Relaxed structures: ZnGeO3

The amount of Rh in ZnGeO3 was varied, by putting it in place of one Ge atom in cells of 40 and 20 atoms. In each cell the atoms and the lattice relaxed.

Rh substituting for Ge in ZnGeO3 (R3c), 12.5% Rh, spin-polarized, relaxed in r2SCAN:
{"group": "R3", "cell": {"a": 10.069, "c": 13.12}, "sites": [["Ge", "3a", 0, 0, 0.7228], ["Ge", "9b", 0.0007, 0.5008, 0.2236], ["Ge", "9b", 0.1666, 0.832, 0.0571], ["O", "9b", 0.0035, 0.6913, 0.4657], ["O", "9b", 0.0048, 0.8121, 0.963], ["O", "9b", 0.0072, 0.1939, 0.4627], ["O", "9b", 0.0074, 0.3131, 0.9606], ["O", "9b", 0.0176, 0.1648, 0.1257], ["O", "9b", 0.0222, 0.8614, 0.6299], ["O", "9b", 0.173, 0.0291, 0.7953], ["O", "9b", 0.1769, 0.1524, 0.3008], ["Rh", "3a", 0, 0, 0.2203], ["Zn", "3a", 0, 0, 0.4986], ["Zn", "3a", 0, 0, 0.9968], ["Zn", "9b", 0.0036, 0.5014, 0.5012], ["Zn", "9b", 0.1664, 0.3364, 0.3339]]}

Rh substituting for Ge in ZnGeO3 (R3c), 12.5% Rh, spin-polarized, relaxed in PBEsol:
{"group": "R3", "cell": {"a": 10.089, "c": 13.138}, "sites": [["Ge", "3a", 0, 0, 0.7232], ["Ge", "9b", 0.0007, 0.5008, 0.2239], ["Ge", "9b", 0.1667, 0.8321, 0.0575], ["O", "9b", 0.0043, 0.6906, 0.4651], ["O", "9b", 0.0057, 0.8136, 0.9627], ["O", "9b", 0.0079, 0.3144, 0.9605], ["O", "9b", 0.0079, 0.1933, 0.4624], ["O", "9b", 0.0162, 0.1634, 0.1258], ["O", "9b", 0.0204, 0.8604, 0.6295], ["O", "9b", 0.1737, 0.0283, 0.7951], ["O", "9b", 0.1765, 0.1525, 0.3], ["Rh", "3a", 0, 0, 0.2202], ["Zn", "3a", 0, 0, 0.4994], ["Zn", "3a", 0, 0, 0.9977], ["Zn", "9b", 0.0033, 0.5011, 0.5019], ["Zn", "9b", 0.1665, 0.3357, 0.3345]]}

Rh substituting for Ge in ZnGeO3 (R3c), 12.5% Rh, spin-polarized, relaxed in r2SCAN+D3(BJ):
{"group": "R3", "cell": {"a": 10.045, "c": 13.069}, "sites": [["Ge", "3a", 0, 0, 0.7227], ["Ge", "9b", 0.0007, 0.5007, 0.2235], ["Ge", "9b", 0.1666, 0.8321, 0.0571], ["O", "9b", 0.0034, 0.6914, 0.4658], ["O", "9b", 0.0047, 0.8121, 0.9632], ["O", "9b", 0.0071, 0.1939, 0.4629], ["O", "9b", 0.0074, 0.3131, 0.9608], ["O", "9b", 0.0175, 0.1648, 0.1258], ["O", "9b", 0.0223, 0.8614, 0.6301], ["O", "9b", 0.173, 0.0291, 0.7955], ["O", "9b", 0.1769, 0.1524, 0.3009], ["Rh", "3a", 0, 0, 0.2203], ["Zn", "3a", 0, 0, 0.4982], ["Zn", "3a", 0, 0, 0.9964], ["Zn", "9b", 0.0036, 0.5015, 0.5008], ["Zn", "9b", 0.1665, 0.3364, 0.3335]]}

Rh substituting for Ge in ZnGeO3 (R3c), 25% Rh, spin-polarized, relaxed in r2SCAN:
20
Lattice="-2.5256 -4.3745 0 5.0513 0 0 2.5256 -1.4582 8.7854" pbc="T T T"
Zn 2.526 -4.375 0.03
O -0.608 -4.428 0.506
O 1.613 -2.687 0.506
O 4.046 -1.634 0.506
Ge 0 -2.916 1.441
Zn 2.526 -1.458 2.211
O 0.917 -4.143 2.662
O 3.531 -3.098 2.662
O 0.603 -1.509 2.662
Ge 2.526 -4.375 3.609
Zn 0 -2.916 4.362
O 4.021 -4.509 4.833
O 1.894 -3.012 4.833
O 4.187 -1.228 4.833
Rh 2.526 -1.458 5.889
Zn 2.526 -4.375 6.534
O 0.648 -4.387 7.132
O 3.454 -2.742 7.132
O 6.001 -1.62 7.132
Ge 5.051 -2.916 8.076

Rh substituting for Ge in ZnGeO3 (R3c), 25% Rh, spin-polarized, relaxed in PBEsol:
20
Lattice="-2.5301 -4.3823 0 5.0603 0 0 2.5301 -1.4608 8.7804" pbc="T T T"
Zn 2.53 -4.382 0.007
O -0.619 -4.443 0.506
O 1.627 -2.697 0.506
O 4.053 -1.625 0.506
Ge 0 -2.922 1.433
Zn 2.53 -1.461 2.199
O 0.906 -4.155 2.671
O 3.539 -3.09 2.671
O 0.615 -1.52 2.671
Ge 2.53 -4.382 3.609
Zn 0 -2.922 4.351
O 4.031 -4.512 4.849
O 1.892 -3.018 4.849
O 4.198 -1.235 4.849
Rh 2.53 -1.461 5.884
Zn 2.53 -4.382 6.518
O 0.656 -4.408 7.123
O 3.445 -2.746 7.123
O 6.02 -1.61 7.123
Ge 5.06 -2.922 8.056

Rh substituting for Ge in ZnGeO3 (R3c), 25% Rh, spin-polarized, relaxed in r2SCAN+D3(BJ):
20
Lattice="-2.5199 -4.3646 0 5.0398 0 0 2.5199 -1.4549 8.7512" pbc="T T T"
Zn 2.52 -4.365 0.033
O -0.606 -4.418 0.503
O 1.61 -2.681 0.503
O 4.037 -1.63 0.503
Ge 0 -2.91 1.435
Zn 2.52 -1.455 2.208
O 0.916 -4.133 2.65
O 3.523 -3.091 2.65
O 0.602 -1.505 2.65
Ge 2.52 -4.365 3.594
Zn 0 -2.91 4.351
O 4.012 -4.499 4.812
O 1.89 -3.005 4.812
O 4.178 -1.225 4.812
Rh 2.52 -1.455 5.866
Zn 2.52 -4.365 6.512
O 0.647 -4.376 7.103
O 3.447 -2.736 7.103
O 5.987 -1.617 7.103
Ge 5.04 -2.91 8.046
